MgCd3S2TeSe (Pm)

This crystal was modelled from MgZn3S2Te2 (Pm; itself made from ZnS by substitution) by replacing 50% of the Te by Se in an ordered pattern, then replacing Zn by Cd.

r2SCAN: meta-GGA DFT (VASP), gave the structure
HSE06: hybrid DFT (VASP), at the r2SCAN geometry
PBEsol: plane-wave DFT (VASP), relaxed for itself

Computing times, on virtual CPUs of a shared Intel Xeon server
Method | k-points | One run
r2SCAN (VASP) | 6×10×6 | 4.6 min on 16 CPUs
PBEsol (VASP) | 6×10×6 | 3.9 min on 4 CPUs
SCAN+rVV10 (VASP) | 6×10×6 | 9.7 min on 8 CPUs
HSEsol (VASP) | 3×5×3 | 4.1 min on 16 CPUs
HSE06 (VASP) | 3×5×3 | 4.1 min on 16 CPUs
One run is the wall time to compute the 8-atom cell from scratch, at fixed geometry with those k-points, plus any analysis of its bands, orbitals and charges, which differs between methods.

Spin-orbit coupling is left out of the properties listed below, though the crystal holds Te. The formation energy's elemental references include the S8 molecule.

Monoclinic, Pm (No. 6), with a = 7.005 Å, b = 4.299 Å, c = 7.422 Å, β = 90.1°
Mg 1a (0.462, 0, 0.656)
S 1a (0.384, 0, 0.331), 1b (0.881, 1/2, 0.174)
Cd 1b (0.003, 1/2, 0.854), 1a (0.017, 0, 0.315), 1b (0.514, 1/2, 0.176)
Se 1b (0.381, 1/2, 0.835)
Te 1a (0.859, 0, 0.660)

Mg has 1 S at 2.47, 2 Se at 2.59 and 1 Te at 2.78 Å.

Property | r2SCAN | HSE06 | PBEsol
Band gap (eV) | 1.14 | 1.55 | 0.64
Formation energy (eV/atom) | −0.874 | n/a | −0.680
Volume per atom (Å³) | 27.94 | n/a | 27.33
Harmonic-mean electron mass (m_e) | 0.161 | n/a | 0.117
Harmonic-mean hole mass (m_e) | 0.37 | n/a | 0.28

In r2SCAN the gap is direct; the valence edge is mainly Te p; the conduction edge is mainly Cd s and S s.

At 0 K, the machine-learned potential PET-OMat-S finds no imaginary vibration in a supercell of 16 atoms.